Relaxed structures: Sb2SeTe2

Hydrostatic pressure was applied to Sb2SeTe2. The atoms and the lattice relaxed at each pressure.

Sb2SeTe2 (R-3m), relaxed in PBEsol+D3(BJ)-ATM (our DFT code):
{"group": "R-3m", "cell": {"a": 4.135, "c": 28.676}, "sites": [["Sb", "6c", 0, 0, 0.3941], ["Se", "3a", 0, 0, 0], ["Te", "6c", 0, 0, 0.2118]]}

Sb2SeTe2 (R-3m), relaxed in vdW-DF3-opt2 (Quantum ESPRESSO):
{"group": "R-3m", "cell": {"a": 4.224, "c": 29.905}, "sites": [["Sb", "6c", 0, 0, 0.393], ["Se", "3a", 0, 0, 0], ["Te", "6c", 0, 0, 0.2154]]}

Sb2SeTe2 (R-3m), at 1 GPa, relaxed in r2SCAN+D3(BJ) (our DFT code):
{"group": "R-3m", "cell": {"a": 4.173, "c": 29.818}, "sites": [["Sb", "6c", 0, 0, 0.3928], ["Se", "3a", 0, 0, 0], ["Te", "6c", 0, 0, 0.2159]]}

Sb2SeTe2 (R-3m), at 1 GPa, relaxed in rVV10 (VASP):
{"group": "R-3m", "cell": {"a": 4.28, "c": 29.78}, "sites": [["Sb", "6c", 0, 0, 0.3943], ["Se", "3a", 0, 0, 0], ["Te", "6c", 0, 0, 0.2132]]}

Sb2SeTe2 (R-3m), at 1 GPa, relaxed in PBEsol+D3(BJ)-ATM (our DFT code):
{"group": "R-3m", "cell": {"a": 4.112, "c": 28.464}, "sites": [["Sb", "6c", 0, 0, 0.3943], ["Se", "3a", 0, 0, 0], ["Te", "6c", 0, 0, 0.211]]}

Sb2SeTe2 (R-3m), at 1 GPa, relaxed in HSE06+D3(BJ) (our DFT code):
{"group": "R-3m", "cell": {"a": 4.109, "c": 28.774}, "sites": [["Sb", "6c", 0, 0, 0.3939], ["Se", "3a", 0, 0, 0], ["Te", "6c", 0, 0, 0.2128]]}

Sb2SeTe2 (R-3m), at 2 GPa, relaxed in r2SCAN+D3(BJ) (our DFT code):
{"group": "R-3m", "cell": {"a": 4.152, "c": 29.419}, "sites": [["Sb", "6c", 0, 0, 0.3933], ["Se", "3a", 0, 0, 0], ["Te", "6c", 0, 0, 0.2146]]}

Sb2SeTe2 (R-3m), at 2 GPa, relaxed in rVV10 (VASP):
{"group": "R-3m", "cell": {"a": 4.255, "c": 29.486}, "sites": [["Sb", "6c", 0, 0, 0.3945], ["Se", "3a", 0, 0, 0], ["Te", "6c", 0, 0, 0.2124]]}

Sb2SeTe2 (R-3m), at 2 GPa, relaxed in PBEsol+D3(BJ)-ATM (our DFT code):
{"group": "R-3m", "cell": {"a": 4.091, "c": 28.293}, "sites": [["Sb", "6c", 0, 0, 0.3945], ["Se", "3a", 0, 0, 0], ["Te", "6c", 0, 0, 0.2105]]}

Sb2SeTe2 (R-3m), at 2 GPa, relaxed in HSE06+D3(BJ) (our DFT code):
{"group": "R-3m", "cell": {"a": 4.088, "c": 28.547}, "sites": [["Sb", "6c", 0, 0, 0.3942], ["Se", "3a", 0, 0, 0], ["Te", "6c", 0, 0, 0.2121]]}

Sb2SeTe2 (R-3m), at 3 GPa, relaxed in r2SCAN+D3(BJ) (our DFT code):
{"group": "R-3m", "cell": {"a": 4.133, "c": 29.108}, "sites": [["Sb", "6c", 0, 0, 0.3936], ["Se", "3a", 0, 0, 0], ["Te", "6c", 0, 0, 0.2136]]}

Sb2SeTe2 (R-3m), at 3 GPa, relaxed in rVV10 (VASP):
{"group": "R-3m", "cell": {"a": 4.231, "c": 29.259}, "sites": [["Sb", "6c", 0, 0, 0.3946], ["Se", "3a", 0, 0, 0], ["Te", "6c", 0, 0, 0.2118]]}

Sb2SeTe2 (R-3m), at 3 GPa, relaxed in PBEsol+D3(BJ)-ATM (our DFT code):
{"group": "R-3m", "cell": {"a": 4.07, "c": 28.153}, "sites": [["Sb", "6c", 0, 0, 0.3946], ["Se", "3a", 0, 0, 0], ["Te", "6c", 0, 0, 0.21]]}

Sb2SeTe2 (R-3m), at 3 GPa, relaxed in HSE06+D3(BJ) (our DFT code):
{"group": "R-3m", "cell": {"a": 4.069, "c": 28.36}, "sites": [["Sb", "6c", 0, 0, 0.3944], ["Se", "3a", 0, 0, 0], ["Te", "6c", 0, 0, 0.2115]]}

Sb2SeTe2 (R-3m), at 4 GPa, relaxed in r2SCAN+D3(BJ) (our DFT code):
{"group": "R-3m", "cell": {"a": 4.113, "c": 28.846}, "sites": [["Sb", "6c", 0, 0, 0.3939], ["Se", "3a", 0, 0, 0], ["Te", "6c", 0, 0, 0.2127]]}

Sb2SeTe2 (R-3m), at 4 GPa, relaxed in rVV10 (VASP):
{"group": "R-3m", "cell": {"a": 4.209, "c": 29.051}, "sites": [["Sb", "6c", 0, 0, 0.3948], ["Se", "3a", 0, 0, 0], ["Te", "6c", 0, 0, 0.2111]]}

Sb2SeTe2 (R-3m), at 4 GPa, relaxed in PBEsol+D3(BJ)-ATM (our DFT code):
{"group": "R-3m", "cell": {"a": 4.05, "c": 28.034}, "sites": [["Sb", "6c", 0, 0, 0.3946], ["Se", "3a", 0, 0, 0], ["Te", "6c", 0, 0, 0.2096]]}

Sb2SeTe2 (R-3m), at 4 GPa, relaxed in vdW-DF3-opt2 (Quantum ESPRESSO):
{"group": "R-3m", "cell": {"a": 4.134, "c": 28.677}, "sites": [["Sb", "6c", 0, 0, 0.3944], ["Se", "3a", 0, 0, 0], ["Te", "6c", 0, 0, 0.2113]]}

Sb2SeTe2 (R-3m), at 4 GPa, relaxed in HSE06+D3(BJ) (our DFT code):
{"group": "R-3m", "cell": {"a": 4.055, "c": 28.197}, "sites": [["Sb", "6c", 0, 0, 0.3945], ["Se", "3a", 0, 0, 0], ["Te", "6c", 0, 0, 0.2111]]}

Sb2SeTe2 (R-3m), at 4 GPa, relaxed in LDA (SIESTA):
{"group": "R-3m", "cell": {"a": 4.125, "c": 28.296}, "sites": [["Sb", "6c", 0, 0, 0.3951], ["Se", "3a", 0, 0, 0], ["Te", "6c", 0, 0, 0.21]]}
